Orthorhombic Ag2InSbSe4 from first principles

Ag2InSbSe4 was built from Ag2InSbSe4 (I-4m2) by rearranging the Ag and Sb atoms into a pattern of space group Cccm.

Method
The geometry is from r2SCAN (VASP, 450 eV cutoff) under symmetry constraints. Single-point runs followed with the hybrid HSE06 (VASP). Values from PBEsol (VASP) follow a separate relaxation.

Computing times, on virtual CPUs of a shared AMD EPYC server
Method | k-points | One run
r2SCAN (VASP) | 5×5×4 | not given
r2SCAN (GPAW) | 5×5×4 | 24 min on 8 CPUs
PBEsol (VASP) | 5×5×4 | not given
HSE06 (VASP) | 6×6×4 | not given
One run is the wall time to compute the 16-atom cell from scratch, at fixed geometry with those k-points, plus any analysis of its bands, orbitals and charges, which differs between methods. HSE06 (VASP) takes its exact exchange from every second k-point along each axis.

A machine-learned potential finds that this structure, once disturbed, distorts and gains at least 6 meV per atom. HSE06 tends to make a metal's bands too wide and its moments too large, so a GGA is often nearer to measurement. The density of states is a broadened average over interpolated bands, and can be 20% or more from the value at the Fermi level itself.

Properties
Property | Method and value
Formation energy (eV/atom) | r2SCAN gives −0.328, PBEsol gives −0.254
Volume per atom (Å³) | r2SCAN gives 23.14, PBEsol gives 22.23
Density of states within 0.4 eV of E_F (states/eV per atom) | r2SCAN gives 0.20, HSE06 gives 0.15, PBEsol gives 0.25

It has no band gap in r2SCAN, and the states at the Fermi level are mainly Se p and Ag d. It has none in HSE06 either.

Stability
At 0 K, the machine-learned potential SevenNet-0 finds it unstable, with imaginary vibration at the zone centre (down to 50i cm⁻¹).

Structure
The crystal is orthorhombic (Cccm). Its primitive cell in fractional coordinates:
a, b, c = 6.986, 6.986, 8.071 Å; α, β, γ = 90°, 90°, 70.06°
Se 0.7345 0.7448 0
Se 0.2448 0.2345 0.5
Se 0.2655 0.2552 0
Se 0.7552 0.7655 0.5
Se 0.2519 0.7519 0.75
Se 0.7481 0.2481 0.25
Se 0.7481 0.2481 0.75
Se 0.2519 0.7519 0.25
Ag 0 0 0
Ag 0.5 0.5 0.5
Ag 0.5 0 0.75
Ag 0.5 0 0.25
Sb 0 0.5 0.25
Sb 0 0.5 0.75
In 0.5 0.5 0
In 0 0 0.5